Relaxed structures: AgLi2Sb

Superlattices of AgLi2Sb and AgLi2Bi were built with (001) interfaces. Each has n planes of Sb and then n of Bi, and n was varied. Indices refer to the conventional cell of the ordered crystal (Fm-3m). Each stands free: its atoms and lattice relaxed, so the two kinds of layer share one in-plane lattice. The two pure crystals are given unstrained, in the same structure.

AgLi2Sb (Fm-3m), unstable to distortion according to a learned potential, relaxed in PBEsol (VASP) (doubtful: the cell's symmetry or starting geometry may have kept it from a lower structure):
{"group": "Fm-3m", "cell": {"a": 6.462}, "sites": [["Ag", "4b", 0, 0, 0.5], ["Li", "8c", 0.25, 0.25, 0.25], ["Sb", "4a", 0, 0, 0]]}

AgLi2Bi (Fm-3m), unstable to distortion according to a learned potential, relaxed in PBEsol (VASP) (doubtful: the cell's symmetry or starting geometry may have kept it from a lower structure):
{"group": "Fm-3m", "cell": {"a": 6.601}, "sites": [["Ag", "4b", 0, 0, 0.5], ["Bi", "4a", 0, 0, 0], ["Li", "8c", 0.25, 0.25, 0.25]]}
